Relaxed structures: MgYPt2Si2

Films of MgYPt2Si2 with (11-20) faces were cut to different thicknesses. Each has the bulk's composition, and bare surfaces. Indices refer to the conventional cell of the ordered crystal (P-3m1). The in-plane lattice was held at the bulk's, and all atoms relaxed.

MgYPt2Si2 (P-3m1), relaxed in PBEsol:
{"group": "P-3m1", "cell": {"a": 4.214, "c": 6.682}, "sites": [["Mg", "1b", 0, 0, 0.5], ["Pt", "2d", "1/3", "2/3", 0.2948], ["Si", "2d", "1/3", "2/3", 0.7102], ["Y", "1a", 0, 0, 0]]}

MgYPt2Si2 (P-3m1), relaxed in r2SCAN+SOC:
{"group": "P-3m1", "cell": {"a": 4.21, "c": 6.812}, "sites": [["Mg", "1b", 0, 0, 0.5], ["Pt", "2d", "1/3", "2/3", 0.2941], ["Si", "2d", "1/3", "2/3", 0.7066], ["Y", "1a", 0, 0, 0]]}

The (11-20) surface of MgYPt2Si2 (P-3m1), 4.2 Å film, relaxed in r2SCAN:
12
Lattice="6.8032 0 0 0 7.3044 0 0 0 15.1069" pbc="T T F"
Mg 3.402 3.652 6.219
Pt 4.453 1.07 6.52
Si 2.037 1.324 6.537
Si 4.766 5.981 6.537
Pt 2.35 6.234 6.52
Y 0 3.652 6.895
Y 0 0 8.212
Si 4.766 2.328 8.57
Pt 2.35 2.582 8.587
Pt 4.453 4.722 8.587
Si 2.037 4.976 8.57
Mg 3.402 0 8.888

The (11-20) surface of MgYPt2Si2 (P-3m1), 4.2 Å film, relaxed in PBEsol:
12
Lattice="6.6823 0 0 0 7.2985 0 0 0 15.1069" pbc="T T F"
Mg 3.341 3.649 6.187
Pt 4.405 1.075 6.518
Si 1.997 1.319 6.534
Si 4.685 5.98 6.534
Pt 2.278 6.223 6.518
Y 0 3.649 6.891
Y 0 0 8.216
Si 4.685 2.33 8.573
Pt 2.278 2.574 8.589
Pt 4.405 4.725 8.589
Si 1.997 4.968 8.573
Mg 3.341 0 8.92

The (11-20) surface of MgYPt2Si2 (P-3m1), 4.2 Å film, relaxed in r2SCAN+SOC:
12
Lattice="6.8121 0 0 0 7.2907 0 0 0 15.1069" pbc="T T F"
Mg 3.406 3.645 6.214
Pt 4.455 1.067 6.518
Si 2.041 1.322 6.542
Si 4.771 5.969 6.542
Pt 2.357 6.223 6.518
Y 0 3.645 6.897
Y 0 0 8.21
Si 4.771 2.324 8.564
Pt 2.357 2.578 8.589
Pt 4.455 4.713 8.589
Si 2.041 4.967 8.564
Mg 3.406 0 8.893

The (11-20) surface of MgYPt2Si2 (P-3m1), 6.3 Å film, relaxed in r2SCAN:
18
Lattice="6.8032 0 0 0 7.3044 0 0 0 17.2139" pbc="T T F"
Mg 3.402 3.652 6.284
Si 1.994 1.222 6.423
Si 4.809 6.082 6.423
Pt 4.454 1.167 6.589
Pt 2.349 6.137 6.589
Y 0 3.652 6.775
Y 0 0 8.607
Mg 3.402 0 8.607
Pt 2.016 2.447 8.607
Si 4.775 2.423 8.607
Si 2.029 4.881 8.607
Pt 4.787 4.857 8.607
Y 0 3.652 10.439
Pt 4.454 1.167 10.625
Pt 2.349 6.137 10.625
Si 1.994 1.222 10.791
Si 4.809 6.082 10.791
Mg 3.402 3.652 10.93

The (11-20) surface of MgYPt2Si2 (P-3m1), 6.3 Å film, relaxed in PBEsol:
18
Lattice="6.6823 0 0 0 7.2985 0 0 0 17.2139" pbc="T T F"
Mg 3.341 3.649 6.221
Si 1.936 1.216 6.429
Si 4.746 6.082 6.429
Pt 4.399 1.171 6.58
Pt 2.284 6.127 6.58
Y 0 3.649 6.786
Y 0 0 8.607
Mg 3.341 0 8.607
Pt 2.011 2.438 8.607
Si 4.676 2.431 8.607
Si 2.006 4.868 8.607
Pt 4.671 4.861 8.607
Y 0 3.649 10.428
Pt 4.399 1.171 10.634
Pt 2.284 6.127 10.634
Si 1.936 1.216 10.785
Si 4.746 6.082 10.785
Mg 3.341 3.649 10.993

The (11-20) surface of MgYPt2Si2 (P-3m1), 6.3 Å film, relaxed in r2SCAN+SOC:
18
Lattice="6.8121 0 0 0 7.2907 0 0 0 17.2139" pbc="T T F"
Mg 3.406 3.645 6.277
Si 2.02 1.221 6.436
Si 4.792 6.07 6.436
Pt 4.484 1.176 6.592
Pt 2.329 6.115 6.592
Y 0 3.645 6.753
Y 0 0 8.607
Mg 3.406 0 8.607
Pt 1.985 2.445 8.607
Si 4.772 2.422 8.607
Pt 4.828 4.846 8.607
Si 2.04 4.868 8.607
Y 0 3.645 10.461
Pt 4.484 1.176 10.622
Pt 2.329 6.115 10.622
Si 2.02 1.221 10.778
Si 4.792 6.07 10.778
Mg 3.406 3.645 10.937

The (11-20) surface of MgYPt2Si2 (P-3m1), 8.4 Å film, relaxed in r2SCAN:
24
Lattice="6.8032 0 0 0 7.3044 0 0 0 19.3208" pbc="T T F"
Mg 3.402 3.652 6.293
Si 1.961 1.235 6.448
Si 4.842 6.07 6.448
Pt 4.38 1.148 6.594
Pt 2.423 6.157 6.594
Y 0 3.652 6.718
Si 4.828 2.421 8.532
Si 1.975 4.884 8.532
Y 0 0 8.646
Mg 3.402 0 8.734
Pt 1.979 2.425 8.652
Pt 4.824 4.879 8.652
Mg 3.402 3.652 10.587
Pt 4.824 1.227 10.669
Y 0 3.652 10.675
Pt 1.979 6.077 10.669
Si 1.975 1.232 10.789
Si 4.828 6.073 10.789
Y 0 0 12.603
Pt 2.423 2.504 12.727
Pt 4.38 4.8 12.727
Si 4.842 2.418 12.872
Si 1.961 4.887 12.872
Mg 3.402 0 13.027

The (11-20) surface of MgYPt2Si2 (P-3m1), 8.4 Å film, relaxed in PBEsol:
24
Lattice="6.6823 0 0 0 7.2985 0 0 0 19.3208" pbc="T T F"
Mg 3.341 3.649 6.253
Si 1.902 1.227 6.453
Si 4.78 6.071 6.453
Pt 4.326 1.146 6.582
Pt 2.357 6.153 6.582
Y 0 3.649 6.734
Si 4.734 2.427 8.532
Si 1.948 4.872 8.532
Y 0 0 8.66
Mg 3.341 0 8.715
Pt 1.958 2.415 8.65
Pt 4.724 4.883 8.65
Mg 3.341 3.649 10.606
Pt 4.724 1.234 10.671
Y 0 3.649 10.661
Pt 1.958 6.064 10.671
Si 1.948 1.222 10.789
Si 4.734 6.076 10.789
Y 0 0 12.586
Pt 2.357 2.503 12.739
Pt 4.326 4.795 12.739
Si 4.78 2.422 12.868
Si 1.902 4.876 12.868
Mg 3.341 0 13.068

The (11-20) surface of MgYPt2Si2 (P-3m1), 8.4 Å film, relaxed in r2SCAN+SOC:
24
Lattice="6.8121 0 0 0 7.2907 0 0 0 19.3208" pbc="T T F"
Mg 3.406 3.645 6.289
Si 1.97 1.233 6.454
Si 4.842 6.057 6.454
Pt 4.39 1.147 6.598
Pt 2.422 6.144 6.598
Y 0 3.645 6.719
Si 4.826 2.417 8.538
Si 1.986 4.874 8.538
Y 0 0 8.643
Mg 3.406 0 8.735
Pt 1.973 2.424 8.651
Pt 4.839 4.866 8.651
Mg 3.406 3.645 10.586
Pt 4.839 1.221 10.67
Y 0 3.645 10.678
Pt 1.973 6.07 10.67
Si 1.986 1.228 10.783
Si 4.826 6.062 10.783
Y 0 0 12.602
Pt 2.422 2.498 12.722
Pt 4.39 4.792 12.722
Si 4.842 2.412 12.866
Si 1.97 4.879 12.866
Mg 3.406 0 13.032

The (11-20) surface of MgYPt2Si2 (P-3m1), 10.5 Å film, relaxed in r2SCAN:
30
Lattice="6.8032 0 0 0 7.3044 0 0 0 21.4278" pbc="T T F"
Mg 3.402 3.652 6.271
Si 1.987 1.254 6.464
Si 4.816 6.05 6.464
Pt 4.408 1.144 6.609
Pt 2.395 6.161 6.609
Y 0 3.652 6.729
Y 0 0 8.569
Si 4.764 2.436 8.553
Si 2.04 4.869 8.553
Pt 2.001 2.437 8.663
Pt 4.802 4.867 8.663
Mg 3.402 0 8.761
Si 1.851 1.206 10.714
Pt 4.847 1.252 10.714
Y 0 3.652 10.714
Mg 3.402 3.652 10.714
Pt 1.956 6.053 10.714
Si 4.953 6.098 10.714
Mg 3.402 0 12.666
Pt 2.001 2.437 12.765
Pt 4.802 4.867 12.765
Y 0 0 12.859
Si 4.764 2.436 12.874
Si 2.04 4.869 12.874
Y 0 3.652 14.699
Pt 4.408 1.144 14.819
Pt 2.395 6.161 14.819
Si 1.987 1.254 14.964
Si 4.816 6.05 14.964
Mg 3.402 3.652 15.157

The (11-20) surface of MgYPt2Si2 (P-3m1), 10.5 Å film, relaxed in PBEsol:
30
Lattice="6.6823 0 0 0 7.2985 0 0 0 21.4278" pbc="T T F"
Mg 3.341 3.649 6.238
Si 1.922 1.251 6.47
Si 4.76 6.048 6.47
Pt 4.34 1.136 6.608
Pt 2.342 6.162 6.608
Y 0 3.649 6.743
Y 0 0 8.552
Si 4.684 2.439 8.556
Si 1.999 4.859 8.556
Pt 1.991 2.427 8.667
Pt 4.691 4.872 8.667
Mg 3.341 0 8.785
Si 1.745 1.202 10.714
Pt 4.819 1.254 10.714
Y 0 3.649 10.714
Mg 3.341 3.649 10.714
Pt 1.863 6.044 10.714
Si 4.938 6.096 10.714
Mg 3.341 0 12.642
Pt 1.991 2.427 12.761
Pt 4.691 4.872 12.761
Y 0 0 12.875
Si 4.684 2.439 12.871
Si 1.999 4.859 12.871
Y 0 3.649 14.684
Pt 4.34 1.136 14.82
Pt 2.342 6.162 14.82
Si 1.922 1.251 14.958
Si 4.76 6.048 14.958
Mg 3.341 3.649 15.19

The (11-20) surface of MgYPt2Si2 (P-3m1), 10.5 Å film, relaxed in r2SCAN+SOC:
30
Lattice="6.8121 0 0 0 7.2907 0 0 0 21.4278" pbc="T T F"
Mg 3.406 3.645 6.288
Si 2.002 1.25 6.471
Si 4.81 6.04 6.471
Pt 4.426 1.143 6.61
Pt 2.386 6.148 6.61
Y 0 3.645 6.732
Y 0 0 8.576
Si 4.764 2.427 8.562
Si 2.048 4.864 8.562
Pt 1.972 2.438 8.658
Pt 4.84 4.852 8.658
Mg 3.406 0 8.751
Si 1.885 1.207 10.714
Pt 4.833 1.244 10.714
Y 0 3.645 10.714
Mg 3.406 3.645 10.714
Pt 1.979 6.046 10.714
Si 4.928 6.084 10.714
Mg 3.406 0 12.677
Pt 1.972 2.438 12.77
Pt 4.84 4.852 12.77
Y 0 0 12.852
Si 4.764 2.427 12.866
Si 2.048 4.864 12.866
Y 0 3.645 14.696
Pt 4.426 1.143 14.818
Pt 2.386 6.148 14.818
Si 2.002 1.25 14.956
Si 4.81 6.04 14.956
Mg 3.406 3.645 15.14
